Relaxed structures from a DFT study of interstitial Cr in InAs (F-43m)

They can include metastable forms and reference structures, such as a clean host or a free molecule. Learned potentials proposed many of the starting structures, and made any amorphous part.

A periodic cell (As27CrIn27, charge +2, net moment 4 μB), relaxed in HSE06:
55
Lattice="9.1235 0 -9.1235 0 9.1235 -9.1235 9.1235 9.1235 0" pbc="T T T"
As 10.681 10.647 -16.711
As 13.705 13.663 -16.737
As 16.726 16.697 -16.727
As 10.647 7.584 -13.681
As 7.619 10.649 -13.651
As 13.706 10.604 -13.708
As 10.679 13.674 -13.656
As 16.736 13.662 -13.705
As 13.681 16.722 -13.686
In 9.131 3.057 -12.16
In 6.187 6.089 -12.174
In 9.133 9.094 -12.168
In 12.166 12.02 -12.166
Cr 12.172 15.295 -12.155
As 16.71 10.648 -10.679
As 13.654 13.67 -10.676
As 10.645 4.556 -10.647
As 7.616 7.608 -10.621
As 13.681 7.585 -10.65
As 10.624 10.604 -10.626
As 4.593 10.665 -10.613
As 7.594 13.664 -10.627
As 10.645 16.722 -10.649
In 9.066 0.095 -9.062
In 6.109 3.026 -9.096
In 12.161 3.058 -9.13
In 9.133 6.067 -9.132
In 6.096 9.123 -9.11
In 12.169 9.095 -9.134
In 9.126 12.153 -9.125
In 3.032 6.092 -9.015
As 7.604 4.573 -7.601
As 4.587 7.608 -7.587
As 10.621 7.609 -7.618
As 7.606 10.647 -7.604
As 13.65 10.648 -7.62
As 10.626 13.662 -7.593
In 12.174 6.088 -6.189
In 6.141 0.094 -6.14
In 9.105 3.026 -6.105
In 3.046 3.056 -6.074
In 0.011 6.08 -6.07
In 6.073 6.064 -6.07
In 3.038 9.093 -6.071
In 9.113 9.122 -6.093
In 6.084 12.152 -6.084
As 4.557 4.557 -4.557
As 7.59 7.607 -4.584
As 10.614 10.663 -4.592
In 3.043 0.159 -3.04
In 6.077 3.058 -3.045
In 3.04 6.073 -3.039
In 9.024 6.086 -3.035
In 6.074 9.094 -3.037
In 6.072 6.081 -0.013

A periodic cell (As27CrIn27, charge +1, net moment 5 μB), relaxed in HSE06:
55
Lattice="9.1235 0 -9.1235 0 9.1235 -9.1235 9.1235 9.1235 0" pbc="T T T"
As 10.668 10.646 -16.716
As 13.702 13.672 -16.734
As 16.727 16.716 -16.727
As 10.646 7.59 -13.682
As 7.612 10.646 -13.663
As 13.696 10.624 -13.697
As 10.641 13.671 -13.69
As 16.733 13.671 -13.702
As 13.709 16.752 -13.708
In 6.15 6.083 -12.172
In 9.132 9.108 -12.165
In 12.168 12.088 -12.164
Cr 12.164 15.254 -12.162
As 16.719 10.646 -10.666
As 10.645 4.554 -10.645
As 7.613 7.606 -10.632
As 13.683 7.591 -10.649
As 10.634 10.626 -10.635
As 4.578 10.652 -10.627
As 7.596 13.673 -10.632
As 13.693 13.668 -10.638
As 10.621 16.755 -10.621
In 9.085 0.058 -9.08
In 6.115 3.017 -9.092
In 3.034 6.083 -9.058
In 9.133 6.076 -9.13
In 6.086 9.118 -9.118
In 12.169 9.109 -9.133
In 9.121 12.156 -9.123
As 7.605 4.574 -7.601
As 4.572 7.604 -7.592
As 10.634 7.607 -7.614
As 7.603 10.637 -7.604
As 13.664 10.646 -7.612
As 10.628 13.671 -7.598
In 6.124 0.055 -6.121
In 3.039 3.048 -6.08
In 9.099 3.018 -6.108
In 0.005 6.085 -6.079
In 6.073 6.073 -6.072
In 12.175 6.085 -6.148
In 3.04 9.106 -6.072
In 9.12 9.119 -6.087
In 6.085 12.154 -6.085
As 4.558 4.554 -4.56
As 7.592 7.606 -4.574
As 10.627 10.652 -4.58
In 3.042 0.082 -3.042
In 0.005 3.049 -3.043
In 6.079 3.049 -3.039
In 3.041 6.073 -3.039
In 9.059 6.087 -3.033
In 6.077 9.109 -3.039
In 3.045 3.049 -0.003
In 6.081 6.086 -0.004

A periodic cell (As27CrIn27, net moment 4 μB), relaxed in HSE06:
55
Lattice="9.1235 0 -9.1235 0 9.1235 -9.1235 9.1235 9.1235 0" pbc="T T T"
As 10.651 10.628 -16.719
As 13.681 13.682 -16.706
As 16.734 16.716 -16.723
In 9.124 6.088 -15.187
In 12.187 9.144 -15.181
In 9.142 12.149 -15.196
In 15.202 18.212 -15.199
Cr 13.547 13.741 -13.822
As 10.666 7.596 -13.678
As 7.586 10.635 -13.697
As 13.703 10.69 -13.669
As 10.675 13.688 -13.694
As 16.698 13.684 -13.683
As 13.647 16.656 -13.726
In 9.115 3.04 -12.156
In 9.131 9.133 -12.205
In 15.212 9.133 -12.158
In 9.142 15.188 -12.158
In 12.17 18.208 -12.172
In 6.161 6.175 -12.084
In 12.066 12.07 -12.062
In 6.099 12.163 -12.149
As 4.55 10.632 -10.666
As 13.689 13.686 -10.665
As 10.659 4.546 -10.646
As 13.715 7.592 -10.637
As 7.645 7.655 -10.602
As 10.594 10.592 -10.579
As 16.738 10.638 -10.629
As 7.612 13.687 -10.641
As 10.648 16.715 -10.635
In 6.091 3.041 -9.124
In 9.107 6.035 -9.141
In 3.056 6.088 -9.116
In 0.012 9.111 -9.111
In 6.04 9.131 -9.117
In 12.23 9.141 -9.144
In 3.049 12.144 -9.113
In 9.136 12.216 -9.114
In 6.095 15.187 -9.111
As 10.539 7.72 -7.712
As 7.67 10.59 -7.659
As 7.605 4.547 -7.585
As 4.568 7.596 -7.578
As 13.703 10.651 -7.584
As 10.662 13.698 -7.58
In 11.966 6.184 -6.293
In 6.184 12.066 -6.187
In 3.05 3.044 -6.069
In 6.098 6.083 -6.062
In 9.103 9.139 -6.022
As 4.575 4.556 -4.549
As 7.611 7.593 -4.533
As 10.658 10.648 -4.543
In 3.061 6.083 -3.026

A periodic cell (As27CrIn27, charge +3, net moment 3 μB), relaxed in HSE06:
55
Lattice="9.1235 0 -9.1235 0 9.1235 -9.1235 9.1235 9.1235 0" pbc="T T T"
As 13.707 13.649 -16.753
As 10.686 10.643 -16.717
As 16.729 16.677 -16.733
As 10.652 7.585 -13.68
As 7.621 10.646 -13.652
As 13.711 10.607 -13.712
As 16.751 13.654 -13.709
As 13.668 16.664 -13.677
As 10.702 13.704 -13.637
In 6.241 6.086 -12.157
In 9.142 9.099 -12.172
In 12.168 12.012 -12.17
Cr 12.186 15.279 -12.152
As 10.652 4.551 -10.654
As 13.683 7.581 -10.655
As 16.718 10.637 -10.69
As 13.636 13.698 -10.706
As 10.66 16.665 -10.674
As 7.629 7.623 -10.61
As 4.593 10.645 -10.62
As 10.627 10.606 -10.626
As 7.586 13.648 -10.63
In 9.065 0.083 -9.054
In 6.131 3.022 -9.083
In 9.145 6.064 -9.144
In 6.106 9.137 -9.103
In 12.175 9.093 -9.146
In 9.132 12.159 -9.129
In 3.056 6.087 -8.975
As 7.609 4.588 -7.603
As 4.599 7.622 -7.581
As 10.616 7.616 -7.63
As 13.652 10.636 -7.62
As 7.612 10.66 -7.603
As 10.63 13.654 -7.588
In 12.164 6.081 -6.234
In 6.161 0.081 -6.149
In 3.052 3.05 -6.068
In 9.103 3.031 -6.116
In 0.025 6.083 -6.066
In 6.066 6.063 -6.066
In 3.036 9.097 -6.066
In 9.112 9.127 -6.101
In 6.085 12.16 -6.084
As 4.555 4.553 -4.556
As 7.585 7.613 -4.598
As 10.624 10.643 -4.593
In 6.067 3.049 -3.05
In 8.983 6.077 -3.053
In 3.049 0.135 -3.043
In 0.024 3.049 -3.042
In 3.042 6.075 -3.042
In 6.069 9.092 -3.041
In 3.041 3.048 -0.024
In 6.069 6.077 -0.024

A periodic cell (As27CrIn27, charge +2, net moment 4 μB), relaxed in DD-RSH-CAM:
55
Lattice="9.1235 0 -9.1235 0 9.1235 -9.1235 9.1235 9.1235 0" pbc="T T T"
As 10.682 10.646 -16.713
As 13.708 13.661 -16.741
As 16.726 16.701 -16.727
As 10.646 7.583 -13.681
As 13.707 10.603 -13.709
As 10.67 13.671 -13.666
As 16.739 13.66 -13.708
As 13.681 16.732 -13.687
As 7.617 10.648 -13.649
In 9.131 3.057 -12.16
In 6.197 6.087 -12.176
In 9.134 9.093 -12.169
In 12.166 12.015 -12.166
Cr 12.172 15.291 -12.155
As 16.712 10.647 -10.68
As 13.663 13.667 -10.666
As 10.646 4.556 -10.648
As 7.618 7.61 -10.619
As 13.681 7.584 -10.649
As 10.623 10.603 -10.624
As 4.597 10.67 -10.609
As 7.59 13.663 -10.624
As 10.645 16.732 -10.648
In 9.065 0.09 -9.062
In 6.115 3.016 -9.09
In 12.161 3.058 -9.13
In 9.134 6.066 -9.134
In 6.097 9.125 -9.109
In 12.17 9.094 -9.134
In 9.126 12.154 -9.125
In 3.03 6.09 -9.005
As 7.604 4.577 -7.601
As 4.589 7.611 -7.585
As 10.618 7.611 -7.62
As 7.606 10.649 -7.604
As 13.649 10.646 -7.617
As 10.623 13.661 -7.588
In 12.176 6.087 -6.199
In 6.142 0.09 -6.141
In 9.098 3.016 -6.111
In 3.047 3.056 -6.074
In 0.01 6.082 -6.072
In 6.071 6.063 -6.068
In 3.036 9.092 -6.07
In 9.111 9.124 -6.094
In 6.085 12.152 -6.084
As 4.556 4.557 -4.556
As 7.588 7.609 -4.587
As 10.611 10.668 -4.596
In 3.043 0.172 -3.04
In 6.077 3.058 -3.045
In 3.04 6.074 -3.039
In 9.013 6.085 -3.034
In 6.073 9.093 -3.036
In 6.074 6.083 -0.011

A periodic cell (As27CrIn27, charge +1, net moment 5 μB), relaxed in DD-RSH-CAM:
55
Lattice="9.1235 0 -9.1235 0 9.1235 -9.1235 9.1235 9.1235 0" pbc="T T T"
As 10.668 10.646 -16.716
As 13.702 13.671 -16.735
As 16.727 16.717 -16.727
In 9.128 6.085 -15.202
As 10.646 7.59 -13.682
As 7.612 10.646 -13.663
As 13.697 10.623 -13.697
As 10.636 13.668 -13.695
As 16.734 13.67 -13.703
As 13.713 16.757 -13.712
In 6.153 6.083 -12.172
In 9.132 9.108 -12.165
In 12.168 12.086 -12.164
Cr 12.164 15.252 -12.162
As 16.719 10.646 -10.666
As 10.645 4.554 -10.645
As 7.614 7.606 -10.631
As 13.683 7.591 -10.649
As 10.634 10.625 -10.634
As 4.58 10.653 -10.626
As 7.595 13.672 -10.631
As 13.697 13.665 -10.633
As 10.617 16.759 -10.617
In 9.085 0.059 -9.08
In 6.116 3.016 -9.091
In 3.034 6.084 -9.056
In 9.133 6.075 -9.13
In 15.204 6.087 -9.127
In 6.087 9.118 -9.117
In 12.169 9.109 -9.133
In 9.121 12.155 -9.123
As 7.605 4.575 -7.601
As 4.573 7.605 -7.591
As 10.633 7.608 -7.615
As 7.603 10.637 -7.604
As 13.665 10.646 -7.612
As 10.627 13.67 -7.597
In 12.175 6.085 -6.151
In 6.125 0.056 -6.122
In 3.039 3.047 -6.08
In 9.098 3.017 -6.109
In 6.073 6.072 -6.072
In 3.04 9.106 -6.072
In 9.119 9.119 -6.087
In 6.085 12.154 -6.085
As 4.557 4.553 -4.56
As 7.59 7.606 -4.576
As 10.626 10.653 -4.581
In 3.042 0.085 -3.042
In 0.005 3.049 -3.043
In 6.079 3.049 -3.04
In 3.041 6.073 -3.039
In 9.057 6.087 -3.033
In 6.077 9.109 -3.038
In 3.045 3.049 -0.003

A periodic cell (As27CrIn27, net moment 6 μB), relaxed in DD-RSH-CAM:
55
Lattice="9.1235 0 -9.1235 0 9.1235 -9.1235 9.1235 9.1235 0" pbc="T T T"
As 10.65 10.626 -16.721
As 13.674 13.687 -16.707
As 16.732 16.722 -16.728
In 9.115 6.085 -15.195
In 12.182 9.132 -15.187
In 9.135 12.149 -15.203
In 15.2 18.223 -15.208
As 10.661 7.585 -13.682
As 7.591 10.633 -13.695
As 13.692 10.69 -13.68
As 10.671 13.69 -13.698
Cr 13.645 13.691 -13.726
As 16.673 13.69 -13.696
As 13.656 16.673 -13.716
In 9.134 9.124 -12.209
In 15.206 9.146 -12.165
In 18.22 12.176 -12.171
In 9.135 15.198 -12.163
In 12.162 18.222 -12.173
In 6.18 6.209 -12.067
In 12.036 12.05 -12.066
In 6.101 12.158 -12.147
As 10.652 4.541 -10.654
As 4.552 10.631 -10.66
As 13.676 13.691 -10.694
As 13.711 7.599 -10.645
As 7.668 7.663 -10.578
As 10.582 10.575 -10.568
As 16.734 10.647 -10.635
As 7.611 13.688 -10.64
As 10.644 16.722 -10.639
In 9.122 6.021 -9.126
In 3.051 6.085 -9.128
In 0.007 9.119 -9.118
In 6.036 9.124 -9.112
In 12.233 9.136 -9.13
In 3.043 12.146 -9.117
In 9.137 12.216 -9.113
In 15.2 12.176 -9.146
In 6.088 15.197 -9.116
As 10.554 7.701 -7.696
As 7.679 10.576 -7.67
As 7.595 4.541 -7.593
As 4.564 7.585 -7.583
As 13.703 10.662 -7.589
As 10.662 13.699 -7.583
In 12.005 6.185 -6.249
In 6.18 12.048 -6.215
In 3.052 3.05 -6.069
In 6.1 6.081 -6.064
In 9.116 9.136 -6.018
As 4.58 4.555 -4.544
As 7.603 7.6 -4.537
As 10.655 10.661 -4.545
In 3.059 6.081 -3.025

A periodic cell (As27CrIn27, charge +3, net moment 3 μB), relaxed in DD-RSH-CAM:
55
Lattice="9.1235 0 -9.1235 0 9.1235 -9.1235 9.1235 9.1235 0" pbc="T T T"
As 13.707 13.65 -16.753
As 10.676 10.638 -16.72
As 16.73 16.678 -16.732
As 10.652 7.583 -13.681
As 7.617 10.639 -13.662
As 13.705 10.611 -13.705
As 10.666 13.692 -13.67
As 16.753 13.651 -13.71
As 13.698 16.688 -13.701
In 6.233 6.083 -12.161
In 9.143 9.107 -12.174
In 12.169 12.045 -12.17
Cr 12.189 15.276 -12.149
As 10.651 4.548 -10.654
As 13.683 7.581 -10.655
As 16.721 10.634 -10.677
As 13.669 13.689 -10.67
As 7.63 7.62 -10.616
As 4.587 10.643 -10.627
As 10.634 10.612 -10.632
As 7.586 13.649 -10.629
As 10.635 16.686 -10.644
In 9.066 0.068 -9.059
In 6.131 3.018 -9.083
In 9.144 6.067 -9.143
In 6.099 9.135 -9.111
In 12.178 9.103 -9.144
In 9.133 12.159 -9.13
In 3.053 6.085 -8.982
As 7.607 4.583 -7.604
As 4.595 7.62 -7.58
As 10.621 7.615 -7.632
As 13.662 10.634 -7.616
As 7.611 10.651 -7.603
As 10.629 13.651 -7.585
In 12.167 6.083 -6.224
In 6.156 0.067 -6.148
In 3.051 3.047 -6.072
In 9.097 3.026 -6.12
In 0.021 6.085 -6.07
In 6.068 6.067 -6.067
In 3.036 9.105 -6.067
In 9.119 9.127 -6.096
In 6.083 12.161 -6.083
As 4.558 4.548 -4.559
As 7.583 7.614 -4.594
As 10.628 10.645 -4.588
In 6.072 3.047 -3.05
In 3.046 0.117 -3.045
In 0.019 3.047 -3.041
In 3.043 6.073 -3.044
In 8.991 6.081 -3.05
In 6.07 9.102 -3.038
In 3.04 3.047 -0.02
In 6.072 6.082 -0.021
